Relaxed structures: Pt2PdNiSi4

In Pt2PdNiSi4 at 12 GPa, every Pd atom was replaced by Co or Ru. Each began in the structure of Pt2PdNiSi4, and the atoms and the lattice relaxed at 12 GPa within its symmetry.

Pt2CoNiSi4 (Pm), at 12 GPa, relaxed in PBE (VASP):
{"group": "Pm", "cell": {"a": 5.262, "b": 3.41, "c": 5.765, "beta": 90.09}, "sites": [["Co", "1b", 0.4927, 0.5, 0.6936], ["Ni", "1a", 0.0057, 0, 0.1952], ["Pt", "1a", 0.5102, 0, 0.312], ["Pt", "1b", 0.9875, 0.5, 0.8154], ["Si", "1a", 0.1866, 0, 0.5845], ["Si", "1a", 0.6607, 0, 0.9086], ["Si", "1b", 0.3278, 0.5, 0.0727], ["Si", "1b", 0.8286, 0.5, 0.418]]}

Pt2RuNiSi4 (Pm), at 12 GPa, relaxed in PBE (VASP):
{"group": "Pm", "cell": {"a": 5.466, "b": 3.215, "c": 6.097, "beta": 90.2}, "sites": [["Ni", "1a", 0.0043, 0, 0.7987], ["Pt", "1a", 0.5053, 0, 0.7006], ["Pt", "1b", 0.9921, 0.5, 0.1838], ["Ru", "1b", 0.4948, 0.5, 0.3072], ["Si", "1a", 0.1795, 0, 0.4379], ["Si", "1a", 0.6769, 0, 0.0646], ["Si", "1b", 0.3189, 0.5, 0.9354], ["Si", "1b", 0.8282, 0.5, 0.5718]]}
